Orthorhombic WTaAg2 from first principles

WTaAg2 was modelled from WMoAg2 (Imm2; itself made from Mo by substitution) by replacing Mo by Ta.

PBEsol: plane-wave DFT, gave the structure
PET-MAD-S 1.6: machine-learned potential, relaxed for itself
r2SCAN: meta-GGA DFT, at the PBEsol geometry

Computing times, on virtual CPUs of a shared Intel Xeon (Granite Rapids) server
Method | k-points | One run
PBEsol | 13×13×13 | 4.3 min on 1 CPU
r2SCAN | 13×13×13 | 2.8 min on 1 CPU
PET-MAD-S 1.6 | n/a | under 1 s on 1 CPU
One run is the wall time to compute the 4-atom cell from scratch, at fixed geometry with those k-points, plus any analysis of its bands, orbitals and charges, which differs between methods.

A machine-learned potential finds that this structure, once disturbed, distorts and gains at least 134 meV per atom. The density of states is a broadened average over interpolated bands, and can be 20% or more from the value at the Fermi level itself. The Fermi velocity is from interpolated bands, which at times puts it 10 to 20% too low.

The crystal is orthorhombic, Imm2 (No. 44), with a = 3.039 Å, b = 4.869 Å, c = 9.167 Å. Its sites are Ta 2a (0, 0, 0.012); Ag 2a (0, 0, 0.499), 2b (0, 1/2, 0.249); W 2b (1/2, 0, 0.240).

Method | Formation energy (eV/atom) | Volume per atom (Å³) | Density of states at E_F (states/eV per atom) | Mean Fermi velocity (10⁵ m/s)
PBEsol | 0.604 | 16.96 | 0.95 | 2.7
PET-MAD-S 1.6 | 0.644 | 17.11 | n/a | n/a
r2SCAN | n/a | n/a | 0.87 | 2.9

It has no band gap in PBEsol, and the states at the Fermi level are mainly W d and Ta d.

At 0 K, PET-MAD-S 1.6 finds it unstable, with imaginary vibration at the zone centre (down to 33i cm⁻¹). In PBEsol it is unstable against its elements.